Relaxed structures: Mg4Ag5Zn

Films of Mg4Ag5Zn with (110) faces were cut to different thicknesses. Each has the bulk's composition, and bare surfaces. The in-plane lattice was held at the bulk's, and all atoms relaxed.

Mg4Ag5Zn (P4/mmm), relaxed in PBEsol:
{"group": "P4/mmm", "cell": {"a": 3.267, "c": 16.055}, "sites": [["Ag", "1c", 0.5, 0.5, 0], ["Ag", "2h", 0.5, 0.5, 0.2055], ["Ag", "2h", 0.5, 0.5, 0.4098], ["Mg", "2g", 0, 0, 0.1028], ["Mg", "2g", 0, 0, 0.3076], ["Zn", "1b", 0, 0, 0.5]]}

The (110) surface of Mg4Ag5Zn (P4/mmm), 4.6 Å film, relaxed in r2SCAN:
20
Lattice="16.1948 0 0 0 4.6445 0 0 0 15.3101" pbc="T T F"
Mg 5.093 2.322 6.295
Mg 11.101 2.322 6.295
Mg 1.731 2.322 6.443
Zn 8.097 2.322 6.388
Mg 14.464 2.322 6.443
Ag 6.639 0 6.59
Ag 9.555 0 6.59
Ag 0 0 6.7
Ag 3.501 0 6.694
Ag 12.694 0 6.694
Ag 0 2.322 8.61
Ag 3.501 2.322 8.616
Ag 12.694 2.322 8.616
Ag 6.639 2.322 8.72
Ag 9.555 2.322 8.72
Mg 1.731 0 8.867
Zn 8.097 0 8.922
Mg 14.464 0 8.867
Mg 5.093 0 9.015
Mg 11.101 0 9.015

The (110) surface of Mg4Ag5Zn (P4/mmm), 4.6 Å film, relaxed in PBEsol:
20
Lattice="16.0569 0 0 0 4.6196 0 0 0 15.3101" pbc="T T F"
Mg 5.056 2.31 6.261
Mg 11.001 2.31 6.261
Mg 1.725 2.31 6.431
Zn 8.028 2.31 6.394
Mg 14.332 2.31 6.431
Ag 6.582 0 6.617
Ag 9.475 0 6.617
Ag 0 0 6.726
Ag 3.494 0 6.719
Ag 12.563 0 6.719
Ag 0 2.31 8.584
Ag 3.494 2.31 8.591
Ag 12.563 2.31 8.591
Ag 6.582 2.31 8.693
Ag 9.475 2.31 8.693
Mg 1.725 0 8.879
Zn 8.028 0 8.916
Mg 14.332 0 8.879
Mg 5.056 0 9.049
Mg 11.001 0 9.049

The (110) surface of Mg4Ag5Zn (P4/mmm), 6.9 Å film, relaxed in r2SCAN:
30
Lattice="16.1948 0 0 0 4.6445 0 0 0 17.6203" pbc="T T F"
Mg 5.051 2.322 6.369
Zn 8.097 2.322 6.408
Mg 11.144 2.322 6.369
Ag 6.653 0 6.488
Ag 9.542 0 6.488
Mg 1.719 2.322 6.499
Mg 14.476 2.322 6.499
Ag 3.42 0 6.591
Ag 12.775 0 6.591
Ag 0 0 6.661
Mg 1.749 0 8.81
Mg 5.073 0 8.81
Zn 8.097 0 8.81
Mg 11.122 0 8.81
Mg 14.445 0 8.81
Ag 0 2.322 8.81
Ag 3.449 2.322 8.81
Ag 6.647 2.322 8.81
Ag 9.548 2.322 8.81
Ag 12.746 2.322 8.81
Ag 0 0 10.959
Ag 3.42 0 11.029
Ag 12.775 0 11.029
Ag 6.653 0 11.133
Ag 9.542 0 11.133
Mg 1.719 2.322 11.121
Mg 14.476 2.322 11.121
Zn 8.097 2.322 11.212
Mg 5.051 2.322 11.251
Mg 11.144 2.322 11.251

The (110) surface of Mg4Ag5Zn (P4/mmm), 6.9 Å film, relaxed in PBEsol:
30
Lattice="16.0569 0 0 0 4.6196 0 0 0 17.6203" pbc="T T F"
Mg 5.01 2.31 6.364
Zn 8.028 2.31 6.438
Mg 11.046 2.31 6.364
Ag 6.599 0 6.508
Ag 9.458 0 6.508
Mg 1.707 2.31 6.493
Mg 14.35 2.31 6.493
Ag 3.393 0 6.602
Ag 12.664 0 6.602
Ag 0 0 6.674
Mg 1.736 0 8.81
Mg 5.028 0 8.81
Zn 8.028 0 8.81
Mg 11.028 0 8.81
Mg 14.32 0 8.81
Ag 0 2.31 8.81
Ag 3.423 2.31 8.81
Ag 6.587 2.31 8.81
Ag 9.47 2.31 8.81
Ag 12.634 2.31 8.81
Ag 0 0 10.947
Ag 3.393 0 11.018
Ag 12.664 0 11.018
Ag 6.599 0 11.112
Ag 9.458 0 11.112
Mg 1.707 2.31 11.127
Mg 14.35 2.31 11.127
Zn 8.028 2.31 11.182
Mg 5.01 2.31 11.257
Mg 11.046 2.31 11.257

The (110) surface of Mg4Ag5Zn (P4/mmm), 9.2 Å film, relaxed in r2SCAN:
40
Lattice="16.1948 0 0 0 4.6445 0 0 0 19.9304" pbc="T T F"
Mg 1.672 2.322 6.423
Mg 5.017 2.322 6.373
Mg 11.177 2.322 6.373
Mg 14.523 2.322 6.423
Zn 8.097 2.322 6.453
Ag 0 0 6.601
Ag 3.344 0 6.584
Ag 6.654 0 6.593
Ag 9.54 0 6.593
Ag 12.851 0 6.584
Mg 1.676 0 8.834
Mg 4.974 0 8.815
Mg 11.221 0 8.815
Mg 14.518 0 8.834
Ag 0 2.322 8.769
Ag 3.343 2.322 8.764
Ag 6.605 2.322 8.787
Ag 9.59 2.322 8.787
Ag 12.851 2.322 8.764
Zn 8.097 0 8.893
Zn 8.097 2.322 11.038
Ag 6.605 0 11.144
Ag 9.59 0 11.144
Mg 1.676 2.322 11.096
Mg 4.974 2.322 11.116
Mg 11.221 2.322 11.116
Mg 14.518 2.322 11.096
Ag 0 0 11.161
Ag 3.343 0 11.166
Ag 12.851 0 11.166
Ag 0 2.322 13.329
Ag 3.344 2.322 13.346
Ag 6.654 2.322 13.338
Ag 9.54 2.322 13.338
Ag 12.851 2.322 13.346
Mg 1.672 0 13.508
Zn 8.097 0 13.477
Mg 14.523 0 13.508
Mg 5.017 0 13.557
Mg 11.177 0 13.557

The (110) surface of Mg4Ag5Zn (P4/mmm), 9.2 Å film, relaxed in PBEsol:
40
Lattice="16.0569 0 0 0 4.6196 0 0 0 19.9304" pbc="T T F"
Mg 1.655 2.31 6.395
Mg 4.976 2.31 6.359
Mg 11.081 2.31 6.359
Mg 14.402 2.31 6.395
Zn 8.028 2.31 6.457
Ag 0 0 6.626
Ag 3.316 0 6.617
Ag 6.6 0 6.63
Ag 9.457 0 6.63
Ag 12.741 0 6.617
Ag 0 2.31 8.736
Ag 3.31 2.31 8.73
Ag 12.747 2.31 8.73
Mg 4.928 0 8.845
Mg 11.129 0 8.845
Ag 6.549 2.31 8.766
Ag 9.508 2.31 8.766
Mg 1.658 0 8.86
Zn 8.028 0 8.923
Mg 14.399 0 8.86
Zn 8.028 2.31 11.008
Mg 1.658 2.31 11.071
Mg 4.928 2.31 11.085
Mg 11.129 2.31 11.085
Mg 14.399 2.31 11.071
Ag 0 0 11.195
Ag 3.31 0 11.2
Ag 6.549 0 11.165
Ag 9.508 0 11.165
Ag 12.747 0 11.2
Ag 0 2.31 13.304
Ag 3.316 2.31 13.314
Ag 6.6 2.31 13.3
Ag 9.457 2.31 13.3
Ag 12.741 2.31 13.314
Mg 1.655 0 13.536
Zn 8.028 0 13.473
Mg 14.402 0 13.536
Mg 4.976 0 13.571
Mg 11.081 0 13.571
